Crystal record: VNi15Al4 (P4/mmm)

The starting structure is Materials Project mp-1228506.

VASP relaxed the atoms and the lattice in PBE, with PBE PAW potentials (Al, V_pv, Ni_pv), a 520 eV cutoff, Gaussian smearing of 0.1 eV and 8×8×2 k-points along the computed cell's own vectors. The spins are collinear and spin–orbit coupling is left out, so no moment has an orbital part. An atom's moment is the part within a sphere round it, so the atoms' moments needn't add up to the cell's.

Computing times, on virtual CPUs of a shared Intel Xeon server
Method | k-points | Work | Runs | Total CPU time
PBE (VASP) | 8×8×2 | 1 cell of 20 atoms, relaxed | 2 | 2.8 h
A total includes any relaxation, mostly from another method's geometry, and further runs for band edges, spin states, other properties or references, whose cells and meshes can differ.

The PBE formation energy is against the pure elements, each relaxed by the same method, and has no fitted corrections. In a test on known compounds, such values lay typically 0.05 eV per atom from measured enthalpies, and over 0.18 in one case of ten. It doesn't show whether the crystal is stable against other compounds.

Net spin moment of the 20-atom cell: PBE gives 1.96 μB
Formation energy: PBE gives −0.410 eV/atom
Volume: PBE gives 11.22 Å³ per atom

In PBE the state given has parallel spins, and no gap or one of under 0.1 eV. Its spins started with sizes of 2.5 μB on V and 1.5 μB on Ni. The crystal was relaxed from a start with parallel spins. No other order was tried, so the true one is left open. The relaxation kept the symmetry of the atoms and their starting spins. Any distortions of under 0.02 Å were then averaged out.

The crystal is tetragonal (P4/mmm). Its 20-atom cell in POSCAR format:
VNi15Al4
1.0
3.5562 0 0
0 3.5562 0
0 0 17.737
Al V Ni
4 1 15
Direct
0 0 0.2005
0 0 0.3995
0 0 0.6005
0 0 0.7995
0 0 0
0.5 0.5 0
0.5 0.5 0.1986
0.5 0.5 0.3992
0.5 0.5 0.6008
0.5 0.5 0.8014
0.5 0 0.0976
0.5 0 0.2993
0.5 0 0.5
0.5 0 0.7007
0.5 0 0.9024
0 0.5 0.0976
0 0.5 0.2993
0 0.5 0.5
0 0.5 0.7007
0 0.5 0.9024

Spin moments in μB, in the same order of atoms:
PBE: 0.00 −0.01 −0.01 0.00 −0.06 0.02 0.11 0.26 0.26 0.11 0.04 0.20 0.27 0.20 0.04 0.04 0.20 0.27 0.20 0.04